Magnetic moments of CoV2P4O14 (P-1)

The starting structure is that of CdV2P4O14 (P-1), with Cd replaced by Co.

VASP relaxed the atoms and the lattice in PBE+U, with PBE PAW potentials (O, P, V_pv, Co), a 520 eV cutoff, Gaussian smearing of 0.05 eV, U = 3.25 eV on V d, U = 3.32 eV on Co d and 5×4×3 k-points along the computed cell's own vectors. r2SCAN was run once at that geometry, with no U, from the same starting spins. The spins are collinear and spin–orbit coupling is left out, so no moment has an orbital part. An atom's moment is the part within a sphere round it, so the atoms' moments needn't add up to the cell's. In a test, such moments on V to Ni lay typically 0.2 to 0.4 μB from measured ordered moments. In a test, a search of spin orders like the one below ended with antiparallel spins for three in four known antiferromagnets, and with parallel ones for seven in eight ferromagnets.

Computing times, on virtual CPUs of a shared Intel Xeon server
Method | k-points | Work | Runs | Total CPU time
PBE+U (VASP) | 5×4×3 | 1 cell of 21 atoms, relaxed | 7 | 14 h
r2SCAN (VASP) | 5×4×3 | 1 cell of 21 atoms, fixed geometry | 1 | 8 h
A total includes any relaxation, mostly from another method's geometry, and further runs for band edges, spin states, other properties or references, whose cells and meshes can differ.

The PBE+U formation energy is against the pure elements, each relaxed by the same method but with no U on V or Co. It includes the fitted corrections of Wang et al. (2021) that the Materials Project uses: −0.687 eV for each O, −1.700 eV for each V and −1.638 eV for each Co. In a test on known compounds, such values lay typically 0.05 eV per atom from measured enthalpies, and over 0.18 in one case of ten. It doesn't show whether the crystal is stable against other compounds.

The crystal is triclinic (P-1). Its 21-atom cell in POSCAR format:
CoV2P4O14
1.0
4.8801 0.0081 0.0198
2.0206 6.6681 0.0181
0.4363 -0.0287 7.8069
O P V Co
14 4 2 1
Direct
0.2197 0.418 0.6884
0.7803 0.582 0.3116
0.0968 0.6884 0.9132
0.9032 0.3116 0.0868
0.5258 0.2101 0.9103
0.4742 0.7899 0.0897
0.7014 0.5611 0.7921
0.3933 0.8688 0.4099
0.6067 0.1312 0.5901
0.1719 0.0694 0.7564
0.2986 0.4389 0.2079
0.043 0.2461 0.3978
0.957 0.7539 0.6022
0.8281 0.9306 0.2436
0.9798 0.6145 0.7527
0.0202 0.3855 0.2473
0.3902 0.1938 0.7389
0.6098 0.8062 0.2611
0.5 0.5 0
0 0 0.5
0 0 0

Spin moments in μB, in the same order of atoms:
PBE+U: 0.00 0.00 −0.03 −0.03 −0.02 −0.02 −0.01 −0.01 −0.01 −0.03 −0.01 0.00 0.00 −0.03 0.01 0.01 0.00 0.00 1.92 1.89 −2.78
r2SCAN: 0.00 0.00 −0.03 −0.03 −0.03 −0.03 −0.01 −0.01 −0.01 −0.04 −0.01 0.00 0.00 −0.04 0.01 0.01 0.00 0.00 1.89 1.84 −2.74

Net spin moment of the 21-atom cell: PBE+U gives 1.00 μB, r2SCAN gives 1.00 μB
Formation energy: PBE+U gives −2.555 eV/atom
Volume: PBE+U gives 12.09 Å³ per atom

In PBE+U the state given has antiparallel spins that don't cancel, and a gap at the computed k-points. Its spins started with sizes of 3 μB on V and 4 μB on Co. The crystal was first relaxed from a start with parallel spins, and two other patterns of signs were then tried at that geometry. The lower lay 3 meV per atom of Co or V below the first state, so it was relaxed in its turn and is the one given. The first had parallel spins, with a net moment of 7.00 μB for this cell. So small a difference leaves the true order open. The relaxation kept the symmetry of the atoms and their starting spins. Any distortions of under 0.02 Å were then averaged out.